Crystal record: CuInGaO4 (Imma)

This crystal was derived from CdInGaO4 (Imma; itself made from CdIn2O4 by substitution) by replacing Cd by Cu.

Structure relaxed by PBE in the program VASP. Relaxed separately: the machine-learned potential MACE-MPA-0.

Computing times, on virtual CPUs of a shared server
Method | k-points | One run
PBE (VASP) | 7×7×7 | 3.6 min on 12 CPUs
MACE-MPA-0 | n/a | under 1 s on 1 CPU
One run is the wall time to compute the 14-atom cell from scratch, at fixed geometry with those k-points, plus any analysis of its bands, orbitals and charges, which differs between methods.

PBE often misses the gap of magnetic compounds like this one. Bulk CuInGaO4 was computed with parallel spins. At its relaxed geometry under PBE, one antiparallel start ends about 15 meV per magnetic atom higher, and no other order was tried.

The crystal is orthorhombic (Imma). Its primitive cell in fractional coordinates:
a, b, c = 6.198, 6.198, 6.198 Å; α, β, γ = 121.61°, 118.33°, 90.08°
O 0.2331 0.7381 0.005
O 0.7669 0.7719 0.505
O 0.2168 0.2481 0.9687
O 0.7794 0.2481 0.5313
O 0.7832 0.7519 0.0313
O 0.2206 0.7519 0.4687
O 0.7669 0.2619 0.995
O 0.2331 0.2281 0.495
Ga 0 0.5 0
Ga 0 0 0.5
Cu 0.6242 0.3742 0.25
Cu 0.3758 0.6258 0.75
In 0 0 0
In 0.5 0 0.5

Formation energy (eV/atom): PBE gives −1.261, MACE-MPA-0 gives −1.427
Spin moment per atom (μB): PBE gives 0.14
Volume per atom (Å³): PBE gives 12.02, MACE-MPA-0 gives 11.97
Bulk modulus (GPa): MACE-MPA-0 gives 122

It has no band gap in PBE, and the states at the Fermi level are mainly Cu d and O p. Local-orbital PBE in the program CP2K disagrees on the band gap, giving 0.59 eV.

At 0 K, MACE-MPA-0 finds no imaginary vibration at the zone centre.